Relaxed structures from a DFT study of C on F's site in MgF2 (P42/mnm)

They can include metastable forms and reference structures, such as a clean host or a free molecule. Learned potentials proposed many of the starting structures, and made any amorphous part.

A periodic cell (CF127Mg64, charge -2, atomic moments summing to 0.5 μB), relaxed in r2SCAN:
192
Lattice="-9.2388 -9.2388 0 9.2388 -9.2388 0 0 -9.2388 12.1788" pbc="T T T"
Mg -0.077 -18.388 0
F -1.696 -15.049 0.019
F -1.386 -1.431 0.001
Mg 2.29 -16.178 1.418
Mg -2.316 -16.17 1.507
F -5.552 -12.953 1.516
F 3.745 -12.936 1.529
Mg -2.285 -11.59 1.506
Mg 2.265 -11.619 1.51
Mg -6.945 -11.532 1.507
Mg 6.959 -11.521 1.532
F -3.685 -10.158 1.52
F 0.913 -10.152 1.516
F 5.523 -10.154 1.528
F -5.486 -8.345 1.531
F -0.904 -8.341 1.522
F 3.679 -8.346 1.512
Mg -2.294 -6.934 1.516
Mg 2.308 -6.933 1.516
F -3.601 -5.471 1.532
F 0.916 -5.531 1.517
F -0.91 -3.727 1.52
F -3.791 -14.797 1.561
F -0.925 -12.948 1.586
F -8.384 -10.221 1.553
F -1.195 -17.756 1.682
F 1.142 -14.553 1.781
Mg -0.003 -18.472 3.023
F -1.4 -15.262 3.05
Mg -4.643 -13.853 3.044
Mg 4.632 -13.873 3.027
F -7.832 -12.473 3.048
F -6.011 -10.645 3.041
F 3.224 -10.645 3.032
Mg 0.008 -9.256 3.043
Mg -4.615 -9.232 3.031
Mg 4.609 -9.241 3.033
F -3.205 -7.83 3.047
F 1.39 -7.838 3.042
F -1.364 -6.041 3.048
Mg 0.005 -4.619 3.036
F 1.399 -17.09 3.079
F -3.311 -17.026 3.079
F 3.318 -15.318 3.051
Mg -0.024 -13.802 3.063
F 6.017 -12.45 3.051
F -3.249 -12.447 3.052
F 1.354 -12.357 3.118
F 7.867 -10.706 3.099
F -1.398 -10.636 3.053
F 3.199 -6.026 3.057
Mg -2.317 -16.162 4.547
Mg 2.312 -16.153 4.522
Mg -6.935 -11.535 4.549
F 0.91 -19.384 4.571
F -0.938 -17.579 4.575
F 3.715 -17.574 4.574
F -3.71 -14.744 4.576
F 0.919 -14.74 4.593
F 5.564 -14.75 4.572
F -5.551 -12.951 4.571
F 3.705 -12.958 4.557
F 8.318 -12.973 4.566
F -0.941 -12.944 4.606
Mg 6.924 -11.559 4.574
Mg -2.32 -11.54 4.553
Mg 2.327 -11.527 4.573
F -3.697 -10.128 4.562
F 0.933 -10.113 4.589
F 5.533 -10.14 4.564
F 3.679 -8.354 4.57
F -0.91 -8.335 4.564
Mg -2.298 -6.927 4.566
Mg 2.303 -6.938 4.573
F 0.92 -5.525 4.558
F 1.395 -21.671 6.071
F -1.399 -19.881 6.093
Mg -4.614 -18.473 6.083
Mg -0.008 -18.463 6.068
F -3.232 -17.062 6.085
F 1.385 -17.055 6.067
F 6.018 -17.062 6.086
F -6.002 -15.268 6.083
F -1.387 -15.274 6.078
F 3.231 -15.268 6.079
Mg -4.627 -13.85 6.089
Mg 0.007 -13.86 6.087
Mg 4.614 -13.86 6.075
F -3.246 -12.432 6.075
F 1.397 -12.443 6.095
F 5.993 -12.44 6.088
F 3.245 -10.652 6.096
F -5.998 -10.635 6.063
F -1.397 -10.636 6.073
Mg -4.611 -9.224 6.082
Mg 0 -9.227 6.1
F 1.391 -7.817 6.093
F -1.382 -6.03 6.084
Mg 0.011 -4.617 6.072
F -0.945 -22.19 7.555
Mg -2.322 -20.784 7.612
Mg 2.33 -20.744 7.586
F -3.696 -19.374 7.605
F 0.937 -19.332 7.57
F -5.529 -17.589 7.589
F -0.922 -17.577 7.604
F 3.681 -17.586 7.593
Mg -6.918 -16.154 7.634
Mg -2.303 -16.162 7.6
Mg 2.299 -16.176 7.589
Mg 6.936 -16.16 7.624
F 0.917 -14.765 7.605
F -8.306 -14.732 7.563
F -3.666 -14.732 7.587
F 5.538 -14.746 7.587
F -0.925 -12.975 7.592
F 3.694 -12.959 7.598
F -5.536 -12.944 7.607
Mg -2.311 -11.553 7.59
Mg 2.308 -11.543 7.614
F -3.704 -10.134 7.602
F 0.925 -10.139 7.598
F -0.923 -8.334 7.594
F 1.327 -21.547 9.03
Mg -0.008 -23.031 9.087
F -3.236 -21.698 9.118
F -1.384 -19.895 9.118
F 3.225 -19.873 9.133
Mg -4.615 -18.475 9.135
Mg 0.008 -18.496 9.123
Mg 4.614 -18.466 9.132
F -7.832 -17.07 9.087
F -3.211 -17.067 9.116
F 1.387 -17.075 9.12
F 5.932 -17.012 9.09
F -5.886 -15.324 9.091
F -1.368 -15.278 9.117
F 3.205 -15.271 9.107
F 7.863 -15.263 9.124
Mg -4.598 -13.858 9.132
Mg -0.001 -13.854 9.125
Mg 4.606 -13.867 9.123
F 1.402 -12.472 9.115
F -3.218 -12.438 9.116
F -1.351 -10.712 9.058
F 3.233 -10.653 9.125
Mg 0.01 -9.224 9.151
F 1.237 -23.705 10.338
F 8.017 -17.799 10.479
F -0.907 -22.227 10.61
F 3.745 -22.172 10.629
F -3.68 -19.402 10.642
F 5.527 -19.386 10.635
F -5.49 -17.582 10.63
F -0.906 -17.581 10.64
Mg -2.296 -16.173 10.647
Mg 2.304 -16.173 10.645
F 0.914 -14.768 10.642
F 5.472 -14.797 10.613
F -3.601 -14.706 10.63
F -0.908 -12.96 10.645
F 3.689 -12.961 10.645
Mg -2.269 -11.504 10.632
F 0.866 -10.212 10.62
Mg 2.261 -20.86 10.651
Mg -2.274 -20.845 10.664
F 0.915 -19.385 10.653
F 3.678 -17.582 10.654
Mg 6.961 -16.173 10.679
Mg -6.921 -16.125 10.72
Mg 2.295 -11.537 10.655
C 0.818 -25.787 12.127
Mg 0.249 -23.662 12.129
F 1.404 -21.766 12.175
F -3.251 -21.694 12.173
F 6.05 -21.652 12.169
F -6.004 -19.9 12.17
F -1.4 -19.879 12.169
F 3.2 -19.907 12.171
Mg -4.624 -18.475 12.169
Mg 0 -18.498 12.173
Mg 4.603 -18.508 12.17
F -3.193 -17.08 12.17
F 1.382 -17.074 12.172
F 5.958 -17.081 12.175
F -5.756 -15.263 12.169
F -1.36 -15.283 12.17
F 3.202 -15.264 12.169
Mg 0.004 -13.857 12.17
Mg 4.634 -13.882 12.172
Mg -4.544 -13.812 12.17
F 1.403 -12.479 12.17

A periodic cell (CF127Mg64, atomic moments summing to 1.6 μB), relaxed in r2SCAN:
192
Lattice="-9.2388 -9.2388 0 9.2388 -9.2388 0 0 -9.2388 12.1788" pbc="T T T"
C 1.355 -17.119 0
F -1.383 -15.277 0
Mg 0.021 -13.874 0
F -3.22 -12.461 0
F 1.404 -12.458 0
F -6.032 -10.624 0.001
F -1.398 -10.641 0
F 3.218 -10.649 0
Mg -4.63 -9.22 0.001
Mg 0.001 -9.242 0
Mg 4.613 -9.249 0
F -3.214 -7.835 0
F 1.399 -7.843 0
F 6.005 -7.843 0
F -5.989 -5.993 0
F -1.404 -6.021 0
F 3.222 -6.021 0
Mg -4.612 -4.615 0
Mg -0.005 -4.626 0
Mg 4.621 -4.621 0
F -3.242 -3.246 0
F 1.401 -3.234 0
F -1.488 -1.492 0.001
Mg -0.157 -0.162 0.001
F -0.987 -17.642 1.532
Mg -2.314 -16.179 1.521
F -3.705 -14.77 1.519
F -0.91 -12.956 1.517
F 3.711 -12.956 1.539
F -5.527 -12.946 1.519
Mg -6.934 -11.554 1.521
Mg -2.309 -11.551 1.518
Mg 2.308 -11.554 1.527
Mg 6.894 -11.587 1.548
F -8.398 -10.228 1.532
F -3.712 -10.15 1.518
F 0.91 -10.153 1.523
F 5.516 -10.166 1.527
F -0.909 -8.332 1.522
F 3.705 -8.335 1.522
Mg -2.308 -6.932 1.527
Mg 2.31 -6.931 1.518
F -3.712 -5.53 1.539
F 0.909 -5.534 1.521
F -0.922 -3.724 1.527
Mg 2.4 -16.08 1.611
F 0.959 -14.718 1.554
F -5.477 -8.283 1.554
Mg 0.003 -18.477 3.041
F -3.233 -17.073 3.049
F -1.386 -15.27 3.035
Mg -4.616 -13.859 3.038
F -7.828 -12.472 3.049
F -3.218 -12.459 3.041
F -6.026 -10.627 3.035
F -1.398 -10.641 3.041
F 3.22 -10.641 3.048
Mg 0.002 -9.241 3.045
Mg 4.618 -9.241 3.045
F 1.4 -7.841 3.038
F -1.395 -6.02 3.049
F 3.223 -6.02 3.036
Mg 0.003 -4.621 3.045
F 1.415 -17.066 3.067
F 3.251 -15.231 3.126
Mg -0.002 -13.851 3.051
Mg 4.636 -13.845 3.071
F 6.017 -12.464 3.073
F 1.397 -12.449 3.058
F 7.829 -10.651 3.052
Mg -4.606 -9.241 3.051
F -3.205 -7.842 3.058
F 0.911 -19.387 4.567
F -0.907 -17.57 4.566
F 3.716 -17.566 4.575
Mg -2.305 -16.17 4.561
Mg 2.307 -16.174 4.603
F -3.701 -14.765 4.558
F 0.914 -14.766 4.575
F 5.545 -14.762 4.587
F -5.523 -12.943 4.558
F -0.91 -12.949 4.57
F 3.719 -12.937 4.587
F 8.332 -12.949 4.569
Mg -6.927 -11.546 4.562
Mg -2.307 -11.549 4.561
Mg 2.313 -11.546 4.575
Mg 6.937 -11.544 4.581
F -3.705 -10.151 4.57
F 0.913 -10.149 4.567
F 5.53 -10.15 4.57
F -0.906 -8.33 4.567
F 3.708 -8.331 4.566
Mg -2.301 -6.928 4.574
Mg 2.312 -6.93 4.552
F 0.912 -5.532 4.565
F -1.396 -19.876 6.098
Mg -4.615 -18.477 6.087
Mg 0.001 -18.478 6.09
F -3.215 -17.078 6.085
F 1.4 -17.081 6.108
F -6.014 -15.256 6.069
F -1.391 -15.261 6.082
F 3.224 -15.258 6.11
Mg -9.235 -13.857 6.086
Mg -4.613 -13.855 6.076
Mg 0.004 -13.857 6.092
Mg 4.625 -13.856 6.104
F -7.837 -12.456 6.084
F -3.214 -12.456 6.081
F 1.403 -12.457 6.095
F 6.024 -12.457 6.098
F -6.019 -10.633 6.083
F -1.394 -10.637 6.081
F 3.221 -10.634 6.096
Mg -4.615 -9.238 6.092
Mg 0.003 -9.239 6.089
F -3.214 -7.84 6.095
F 1.401 -7.841 6.071
F -1.391 -6.022 6.096
F -0.911 -22.188 7.609
Mg -2.307 -20.787 7.617
Mg 2.313 -20.783 7.604
F -3.706 -19.391 7.609
F 0.911 -19.388 7.612
F -5.523 -17.566 7.604
F -0.908 -17.569 7.612
F 3.708 -17.571 7.613
Mg -6.931 -16.173 7.576
Mg -2.302 -16.166 7.604
Mg 2.312 -16.169 7.627
Mg 6.935 -16.17 7.617
F -8.325 -14.765 7.603
F -3.693 -14.76 7.592
F 0.912 -14.772 7.613
F 5.538 -14.766 7.622
F -5.519 -12.935 7.592
F -0.907 -12.95 7.609
F 3.715 -12.944 7.622
Mg -2.301 -11.543 7.598
Mg 2.313 -11.546 7.618
F -3.708 -10.15 7.609
F 0.912 -10.148 7.613
F -0.906 -8.332 7.613
Mg -0.002 -23.09 9.127
F -3.218 -21.697 9.138
F 1.397 -21.688 9.121
F -1.398 -19.88 9.139
F 3.219 -19.879 9.131
Mg -4.606 -18.48 9.128
Mg 0.001 -18.479 9.135
Mg 4.618 -18.481 9.134
F -7.823 -17.065 9.112
F -3.206 -17.081 9.121
F 1.4 -17.08 9.14
F 6.007 -17.073 9.13
F -1.395 -15.259 9.131
F 3.223 -15.259 9.143
F 7.853 -15.271 9.145
F -5.988 -15.229 9.053
Mg 0.003 -13.86 9.134
Mg 4.623 -13.859 9.141
Mg -4.602 -13.844 9.108
F -3.221 -12.462 9.106
F 1.41 -12.472 9.13
F -1.408 -10.651 9.128
F 3.213 -10.627 9.145
Mg 0.004 -9.238 9.139
F 0.959 -23.957 10.623
F 3.712 -22.194 10.64
F 8.252 -17.642 10.649
F -5.476 -17.522 10.625
Mg -6.838 -16.08 10.569
F -3.711 -14.768 10.64
Mg -2.343 -11.586 10.632
F 0.841 -10.227 10.648
F -0.91 -22.195 10.662
Mg -2.309 -20.79 10.661
Mg 2.307 -20.792 10.652
F -3.711 -19.388 10.662
F 0.91 -19.391 10.656
F 5.516 -19.404 10.652
F -0.909 -17.57 10.657
F 3.706 -17.574 10.657
Mg -2.309 -16.171 10.652
Mg 2.31 -16.171 10.661
Mg 6.925 -16.18 10.658
F 0.909 -14.773 10.657
F 5.535 -14.77 10.66
F -0.922 -12.963 10.652
F 3.713 -12.945 10.66
Mg 2.305 -11.554 10.659

A periodic cell (CF127Mg64, charge +2, atomic moments summing to 0.6 μB), relaxed in r2SCAN:
192
Lattice="-9.2388 -9.2388 0 9.2388 -9.2388 0 0 -9.2388 12.1788" pbc="T T T"
F -1.4 -15.28 0.027
F 1.406 -12.552 0.001
F 6.032 -12.449 0.008
F -6.005 -10.685 0.008
F 3.211 -10.701 0
Mg 9.123 -9.328 0.024
F 1.376 -7.859 0.007
F -3.299 -7.827 0.018
F -1.461 -6.013 0.019
F 3.206 -6.032 0.007
Mg -0.017 -4.629 0.005
Mg 4.601 -4.631 0.003
F 1.352 -3.192 0.009
F -1.429 -1.448 0.001
F -1.002 -17.636 1.522
C 1.378 -16.343 1.453
Mg -2.382 -16.188 1.528
Mg 3.599 -15.936 1.451
F -3.723 -14.773 1.52
F -5.542 -12.955 1.521
F -0.853 -13.021 1.527
F 3.688 -13.029 1.51
Mg -6.942 -11.57 1.525
Mg -2.271 -11.612 1.523
Mg 2.284 -11.573 1.521
Mg 6.91 -11.56 1.526
F -3.642 -10.221 1.527
F 0.892 -10.194 1.519
F 5.511 -10.173 1.522
F -8.313 -10.072 1.522
F -5.432 -8.519 1.526
F -0.931 -8.377 1.52
F 3.687 -8.361 1.52
Mg -2.27 -6.981 1.521
Mg 2.295 -6.944 1.517
F -3.939 -5.683 1.502
F 0.882 -5.543 1.521
F -0.943 -3.725 1.521
F 0.804 -15.005 1.573
F 1.153 -16.846 2.8
Mg -0.117 -18.562 3.048
F -1.412 -15.28 3.04
Mg -4.636 -13.867 3.037
F 1.396 -12.542 3.038
F 6.015 -12.465 3.03
F -7.888 -12.434 3.037
F -6.012 -10.678 3.041
F 3.209 -10.704 3.041
F 7.809 -10.696 3.046
Mg -0.004 -9.263 3.045
Mg 4.587 -9.263 3.044
F 1.379 -7.859 3.028
F -3.285 -7.833 3.02
F -1.465 -6.01 3.021
F 3.209 -6.031 3.026
Mg -0.019 -4.63 3.039
F -3.243 -17.103 3.054
Mg 4.616 -13.74 3.143
F -3.195 -12.491 3.052
F -1.385 -10.689 3.052
Mg -4.557 -9.374 3.075
F 3.265 -15.213 3.167
Mg -0.094 -13.826 3.153
F 0.932 -19.321 4.518
F -0.903 -17.564 4.543
F 3.656 -17.579 4.498
F -3.713 -14.771 4.55
F -5.54 -12.944 4.545
F -0.943 -8.339 4.543
Mg 2.299 -6.939 4.533
F 0.89 -5.539 4.545
Mg -2.342 -16.183 4.575
F 0.9 -14.788 4.575
F 5.518 -14.744 4.582
F 8.3 -12.966 4.555
F -0.929 -12.948 4.64
F 3.69 -12.93 4.636
Mg -6.948 -11.558 4.563
Mg -2.316 -11.555 4.592
Mg 6.914 -11.565 4.59
Mg 2.278 -11.549 4.591
F -3.702 -10.159 4.612
F 0.891 -10.167 4.562
F 5.513 -10.175 4.558
F 3.685 -8.357 4.559
Mg -2.328 -6.929 4.573
Mg 2.358 -16.103 4.671
F -6.02 -15.258 6.04
F 1.368 -21.686 6.071
F -1.394 -19.876 6.071
F 3.19 -19.86 6.069
Mg -0.005 -18.471 6.097
Mg 4.591 -18.474 6.104
F -3.23 -17.098 6.087
F 1.401 -17.063 6.083
F 5.981 -17.069 6.079
F -1.399 -15.28 6.081
Mg -4.624 -13.852 6.057
Mg -0.016 -13.871 6.145
F -3.225 -12.451 6.1
F 1.381 -12.474 6.106
F 6.014 -12.457 6.099
F -1.399 -10.628 6.095
F 3.197 -10.643 6.101
Mg 4.604 -9.254 6.082
Mg -0.011 -9.233 6.083
F 1.384 -7.844 6.052
F -1.414 -6.034 6.088
Mg -0.014 -4.631 6.069
F 3.234 -15.243 6.157
Mg 4.629 -13.845 6.152
Mg -6.93 -16.171 7.528
F -0.922 -22.198 7.59
Mg -2.31 -20.783 7.611
Mg 2.29 -20.786 7.597
F -3.72 -19.391 7.609
F 0.898 -19.382 7.609
F -5.546 -17.572 7.606
F -0.923 -17.57 7.614
F 3.691 -17.566 7.615
Mg -2.325 -16.178 7.608
Mg 6.916 -16.181 7.615
F -8.331 -14.783 7.588
F -3.695 -14.759 7.568
F 0.903 -14.778 7.638
F 5.531 -14.775 7.643
F -5.533 -12.927 7.565
F -0.921 -12.945 7.641
F 3.697 -12.942 7.649
Mg -2.3 -11.521 7.61
Mg 2.293 -11.548 7.627
F -3.716 -10.138 7.614
F 0.91 -10.132 7.618
F -0.906 -8.32 7.616
Mg 2.296 -16.175 7.663
F -5.978 -15.219 9.014
Mg -0.011 -23.121 9.087
F -3.228 -21.706 9.126
F 1.389 -21.729 9.125
F -1.403 -19.884 9.128
F 3.191 -19.87 9.117
Mg -4.641 -18.483 9.117
Mg -0.02 -18.478 9.139
Mg 4.603 -18.485 9.139
F -7.811 -17.053 9.117
F -3.267 -17.064 9.146
F 6.027 -17.102 9.149
F -1.411 -15.272 9.132
F 7.845 -15.282 9.145
Mg -4.586 -13.819 9.052
F -3.208 -12.434 9.118
Mg 0.019 -9.214 9.133
F 1.376 -17.086 9.157
F 3.212 -15.266 9.165
Mg -0.013 -13.866 9.155
Mg 4.61 -13.865 9.158
F 1.366 -12.438 9.158
F -1.379 -10.61 9.162
F 3.195 -10.624 9.157
Mg -6.83 -16.076 10.482
F -0.918 -22.207 10.598
F 3.712 -22.138 10.56
Mg -2.312 -20.809 10.632
Mg 2.281 -20.781 10.629
F -3.699 -19.402 10.613
Mg -2.326 -16.164 10.646
F -3.697 -14.72 10.618
Mg -2.312 -11.549 10.631
F 0.9 -24.083 10.686
F 0.886 -19.41 10.659
F 5.516 -19.408 10.662
F -5.589 -17.578 10.735
F -0.952 -17.584 10.679
F 3.686 -17.592 10.663
F 8.404 -17.52 10.717
Mg 2.294 -16.18 10.675
Mg 6.911 -16.177 10.659
F 0.888 -14.778 10.675
F 5.529 -14.775 10.672
F -0.934 -12.958 10.669
F 3.695 -12.952 10.672
Mg 2.295 -11.559 10.665
F 0.957 -10.051 10.729
F -5.944 -15.161 11.951
Mg -0.08 -23.076 12.095
Mg 4.636 -22.944 12.053
F -3.197 -21.73 12.172
F -1.385 -19.933 12.17
Mg -4.551 -18.627 12.155
Mg -0.006 -18.503 12.176
Mg 4.59 -18.498 12.177
F 6.008 -17.105 12.17

A periodic cell (CF127Mg64, charge +5), relaxed in r2SCAN:
192
Lattice="-9.2388 -9.2388 0 9.2388 -9.2388 0 0 -9.2388 12.1788" pbc="T T T"
F 3.127 -15.167 0.025
F -3.216 -12.462 0.005
F -1.528 -10.581 0.034
Mg 4.618 -9.276 0.001
Mg -0.038 -9.23 0.012
F 1.398 -7.861 0.033
F 3.216 -5.997 0.022
F -1.475 -1.51 0.044
F -6.023 -10.676 0.067
F -3.271 -7.857 0.059
F 1.53 -12.755 0.207
F -7.682 -9.053 0.926
Mg -6.866 -11.976 1.288
F -0.788 -17.668 1.538
Mg -2.369 -16.206 1.526
F 0.635 -14.963 1.519
F -3.728 -14.845 1.536
Mg 2.334 -14.227 1.526
F -5.366 -12.969 1.541
F 3.775 -12.97 1.522
F -0.928 -12.938 1.543
Mg 6.828 -11.684 1.515
Mg -2.34 -11.567 1.531
Mg 2.304 -11.389 1.531
F 5.47 -10.252 1.529
F 0.793 -10.217 1.544
F -0.919 -8.295 1.526
F 3.757 -8.333 1.533
Mg -2.235 -6.853 1.496
Mg 2.32 -6.932 1.52
F -3.73 -5.546 1.514
F 0.987 -5.401 1.498
F -0.892 -3.705 1.504
F -3.917 -10.103 1.603
F -5.843 -8.096 1.56
C -6.91 -8.755 1.967
F -6.515 -9.909 2.548
F 1.609 -17.282 2.835
F 1.539 -12.771 2.846
F -7.776 -12.226 2.937
F 3.17 -15.143 3.032
F 7.746 -10.755 2.996
Mg -0.031 -9.208 3.047
F 1.396 -7.839 3.024
F -3.133 -7.671 3.032
F 3.207 -5.987 3.025
F -1.371 -5.938 3.04
Mg 0.02 -4.581 3.034
F -3.037 -17.266 3.072
F -1.495 -15.315 3.066
Mg -4.594 -13.898 3.074
Mg -0.155 -13.928 3.077
Mg 4.751 -13.904 3.134
F -3.196 -12.483 3.066
F 6.054 -12.537 3.086
F 3.173 -10.658 3.07
F -1.627 -10.495 3.063
Mg 4.616 -9.278 3.057
Mg -0.594 -18.438 3.296
Mg -4.023 -9.236 3.291
F 0.815 -19.3 4.41
F 3.791 -17.594 4.38
F 0.893 -14.887 4.495
F -5.572 -12.82 4.489
F 0.845 -10.254 4.489
F 3.75 -8.303 4.531
Mg 2.316 -6.917 4.539
F 0.949 -5.449 4.539
F -3.771 -14.765 4.582
F 5.532 -14.804 4.642
F 3.737 -12.975 4.568
F -0.845 -12.938 4.561
F 8.414 -12.882 4.56
Mg -2.274 -11.622 4.632
Mg 2.321 -11.588 4.587
Mg 6.905 -11.608 4.621
F 5.518 -10.203 4.559
F -0.912 -8.309 4.554
Mg -2.217 -6.847 4.607
Mg -2.402 -16.12 4.655
Mg 2.481 -16.037 4.683
Mg -7.121 -11.617 4.704
F -3.768 -10.32 4.748
F -0.886 -17.385 4.766
F -1.378 -19.826 6.041
F 3.087 -19.808 6.039
F 1.526 -17.111 6.034
F -6.054 -15.201 6.044
F -3.234 -7.873 6.021
F 1.403 -7.853 6.025
F -3.233 -17.098 6.115
F -1.448 -15.199 6.106
F 7.836 -15.226 6.12
Mg 0.007 -13.89 6.117
Mg 9.228 -13.872 6.12
Mg -4.652 -13.82 6.092
F -3.18 -12.515 6.111
F 1.428 -12.528 6.055
F 6.057 -12.481 6.121
F -1.395 -10.637 6.088
F 3.188 -10.632 6.062
Mg 0.007 -9.251 6.054
Mg 4.604 -9.249 6.073
F 1.351 -21.707 6.193
Mg 4.582 -18.5 6.181
Mg 0.039 -18.43 6.193
F 3.269 -15.225 6.188
Mg 4.646 -13.823 6.164
Mg -6.939 -16.163 7.537
F -0.896 -22.16 7.621
Mg -2.294 -20.766 7.623
F -3.734 -19.412 7.582
F -5.549 -17.552 7.574
F 3.701 -17.577 7.645
Mg -2.327 -16.162 7.629
Mg 6.902 -16.18 7.602
F -8.352 -14.8 7.621
F -3.734 -14.773 7.578
F 0.902 -14.819 7.606
F 5.512 -14.782 7.646
F -5.518 -12.875 7.585
F -0.873 -12.929 7.61
F 3.713 -12.902 7.64
Mg -2.278 -11.539 7.62
Mg 2.292 -11.55 7.583
F -3.736 -10.188 7.642
F 0.912 -10.145 7.577
F -0.895 -8.303 7.567
Mg 2.297 -20.777 7.676
F 0.911 -19.389 7.652
F -0.879 -17.53 7.662
Mg 2.314 -16.181 7.683
F -5.999 -15.194 9.024
Mg -0.019 -23.116 9.119
F -3.208 -21.72 9.138
F -1.397 -19.868 9.14
Mg -4.649 -18.47 9.056
F -3.254 -17.101 9.143
F 6.009 -17.112 9.113
F -1.421 -15.257 9.139
F 7.792 -15.222 9.123
Mg -0.001 -13.88 9.121
Mg -4.594 -13.829 9.068
Mg 4.589 -13.835 9.146
F -3.204 -12.473 9.105
F 1.372 -12.432 9.115
F 3.151 -10.568 9.126
Mg 0.037 -9.192 9.05
F 1.417 -21.759 9.184
F 3.196 -19.875 9.179
Mg 0.006 -18.492 9.185
Mg 4.612 -18.498 9.169
F -7.768 -17.061 9.151
F 1.422 -17.123 9.185
F 3.202 -15.241 9.173
F -1.374 -10.598 9.183
F -3.731 -19.441 10.539
F 8.347 -17.414 10.518
Mg -6.8 -16.018 10.523
Mg -2.298 -20.802 10.623
Mg -2.311 -16.202 10.623
Mg 6.849 -16.142 10.588
F -3.752 -14.852 10.594
F 5.491 -14.784 10.648
F -0.933 -12.962 10.626
Mg -2.338 -11.607 10.606
Mg 2.264 -11.503 10.573
F 0.867 -24.101 10.733
F -0.883 -22.167 10.667
F 3.724 -22.224 10.661
Mg 2.316 -20.832 10.658
F 0.857 -19.493 10.742
F 5.524 -19.437 10.678
F -0.927 -17.584 10.683
F 3.746 -17.558 10.701
Mg 2.313 -16.175 10.684
F 0.902 -14.781 10.658
F 3.681 -12.903 10.721
F -5.587 -17.563 10.775
F 0.863 -10.004 10.778
Mg -4.479 -18.602 12.036
Mg 8.759 -18.472 11.97
F -1.443 -15.244 12.136
Mg -4.504 -13.915 12.087
Mg -0.051 -13.887 12.123
F -3.208 -12.531 12.138
F 1.26 -12.383 12.053
F -1.497 -24.546 12.177
Mg -0.174 -23.141 12.154
F 3.178 -19.9 12.171
F 6.167 -17.244 12.178
Mg 4.669 -13.912 12.155
